Relaxed structures: MgCd5S3Se3

One point defect at a time was put into MgCd5S3Se3: S vacancy (site 3 of 3); Se vacancy (next to 4 Cd); Se interstitial. The perfect cell has 24 atoms. Its lattice was held, and the atoms relaxed.

A neutral S vacancy (site 3 of 3) in MgCd5S3Se3 (Pm), 24-atom cell, relaxed in PBEsol (VASP):
23
Lattice="-7.2565 4.2004 -0.0078 7.2565 4.2004 0.0078 -0.011 -4.2004 -10.2701" pbc="T T T"
Cd -3.022 -2.1 -10.203
S 0.025 0.042 -7.916
S 0.025 4.159 -7.916
Se -3.624 2.1 -7.761
Se 3.624 2.1 -7.669
Cd -1.052 -2.1 -6.955
Cd -1.111 2.1 -6.926
Cd 2.301 -0.055 -6.775
Cd 2.301 4.255 -6.775
Se -1.283 2.1 -4.296
Se 6.002 2.1 -4.278
Se 2.283 -0.147 -4.11
Se 2.283 4.347 -4.11
Mg -2.494 4.204 -3.445
Mg 4.762 4.197 -3.438
Cd 1.181 2.1 -3.317
Cd 0.953 6.301 -2.674
S 4.875 4.123 -0.957
S -2.382 4.277 -0.965
S 1.064 2.1 -0.784
Cd 0.132 4.575 -0.252
Cd 0.132 8.027 -0.252
Cd 3.496 2.1 -0.111

A neutral Se vacancy (next to 4 Cd) in MgCd5S3Se3 (Pm), 24-atom cell, relaxed in PBEsol (VASP):
23
Lattice="-7.2565 4.2004 -0.0078 7.2565 4.2004 0.0078 -0.011 -4.2004 -10.2701" pbc="T T T"
Cd -3.853 2.1 -9.819
S 0.003 -0.083 -7.758
S 0.003 4.283 -7.758
Se 3.425 2.1 -7.679
Cd 2.53 -0.533 -7.195
Cd -4.727 0.533 -7.203
Cd 5.917 2.1 -6.848
Cd -0.483 2.1 -6.662
Se 2.501 -0.054 -4.46
Se 2.501 4.255 -4.46
Se -1.228 2.1 -4.155
Se 5.995 2.1 -4.201
Cd -6.014 2.1 -3.376
Cd 1.336 2.1 -3.403
Mg -2.467 4.237 -3.276
Mg 4.789 4.164 -3.268
S 1.146 2.1 -0.837
S 4.691 4.1 -0.776
S -2.566 4.301 -0.783
S 1.149 6.301 -0.835
Cd -0.111 4.21 -0.065
Cd 7.146 4.19 -0.057
Cd 3.603 6.301 -0.029

A neutral Se interstitial in MgCd5S3Se3 (Pm), 24-atom cell, relaxed in PBEsol (VASP):
25
Lattice="-7.2565 4.2004 -0.0078 7.2565 4.2004 0.0078 -0.011 -4.2004 -10.2701" pbc="T T T"
Cd -3.636 2.033 -10.155
S -0.086 -0.278 -7.818
Se 3.508 2 -7.763
S -0.223 4.019 -7.84
Se -3.939 1.893 -7.602
Cd -1.423 1.704 -7.255
Cd 5.966 1.89 -6.868
Cd 2.228 -0.055 -6.838
Cd 2.051 3.927 -6.795
Se -0.725 2.893 -5.112
Se 2.484 -0.117 -4.226
Se 5.961 2.087 -4.241
Se 2.445 4.199 -4.201
Mg -2.369 4.136 -3.352
Cd 1.121 6.262 -3.279
Cd 1.473 2.012 -3.188
Mg 4.692 3.937 -3.156
Se -1.233 1.827 -3.005
S -2.471 4.234 -0.862
S 1.141 6.241 -0.776
S 1.269 2.053 -0.683
S 4.767 4.116 -0.722
Cd -0.025 -0.016 -0.078
Cd -3.658 2.105 -0.136
Cd -0.061 4.105 -0.079
